NaAlAsI (Fmmm)

The starting structure is that of NaAlTe2 (I4/mcm), with Te replaced by equal parts of As and I in one ordered arrangement.

How was it computed?
PBE: plane-wave DFT (VASP), gave the structure
HSE06@PBE: hybrid DFT (GPAW), at the PBE geometry
PET-OMAD-S: machine-learned potential, relaxed for itself

Spin-orbit coupling is left out of the properties listed below, though the crystal holds I. The formation energy's elemental references include the I2 molecule.

Where are the atoms?
The crystal is orthorhombic, Fmmm (No. 69), with a = 6.911 Å, b = 11.089 Å, c = 11.716 Å. Its sites are Na 8f (1/4, 1/4, 1/4); Al 8g (0.305, 0, 0); As 8i (0, 0, 0.3266); I 8h (0, 0.1692, 0).

What is known of its stability?
At 0 K, PBE finds almost no stiffness against one strain.

What does the calculation predict?
Property | Method and value
Band gap (eV) | PBE gives 1.12, HSE06@PBE gives 1.84
Formation energy (eV/atom) | PBE gives −0.498, PET-OMAD-S gives −0.504
Volume per atom (Å³) | PBE gives 28.06, PET-OMAD-S gives 26.23
Mean static permittivity | PBE gives 21.5
Harmonic-mean electron mass (m_e) | PBE gives 0.155
Harmonic-mean hole mass (m_e) | PBE gives 1.11
Mean electronic permittivity | PBE gives 7.52
Highest TO phonon at Γ (cm⁻¹) | PBE gives 377, PET-OMAD-S gives 377

In PBE the gap is indirect; the valence edge is mainly As p; the conduction edge is mainly I s, As s and Na s.

Computing times, on virtual CPUs of a shared server
Method | k-points | One run
PBE (VASP) | 5×5×5 | not given
HSE06@PBE (GPAW) | 3×3×3 | 4 min on 2 CPUs
PET-OMAD-S | n/a | under 1 s on 1 CPU
One run is the wall time to compute the 8-atom cell from scratch, at fixed geometry with those k-points, plus any analysis of its bands, orbitals and charges, which differs between methods.